Relaxed structures: FeBiO4

In FeBiO4, a fraction x of the Bi atoms was replaced by Sb. Every composition used one cell of 12 atoms with 2 of these sites, and the atoms and the lattice relaxed.

FeBiO4 (Cmmm), spin-polarized, relaxed in HISS:
{"group": "Cmmm", "cell": {"a": 6.541, "b": 6.719, "c": 3.19}, "sites": [["Bi", "2a", 0, 0, 0], ["Fe", "2c", 0, 0.5, 0.5], ["O", "4g", 0.1902, 0.5, 0], ["O", "4j", 0, 0.1995, 0.5]]}

Fe2BiSbO8 (Immm), spin-polarized, not the ground state, relaxed in HISS:
{"group": "Immm", "cell": {"a": 6.249, "b": 6.474, "c": 6.674}, "sites": [["Bi", "2b", 0, 0.5, 0.5], ["Fe", "4f", 0.2482, 0.5, 0], ["O", "4g", 0, 0.3024, 0], ["O", "4h", 0, 0.1911, 0.5], ["O", "8m", 0.2387, 0, 0.195], ["Sb", "2a", 0, 0, 0]]}

FeSbO4 (Cmmm), spin-polarized, relaxed in HISS:
{"group": "Cmmm", "cell": {"a": 6.413, "b": 6.651, "c": 3.052}, "sites": [["Fe", "2c", 0, 0.5, 0.5], ["O", "4g", 0.1987, 0.5, 0], ["O", "4j", 0, 0.1909, 0.5], ["Sb", "2a", 0, 0, 0]]}
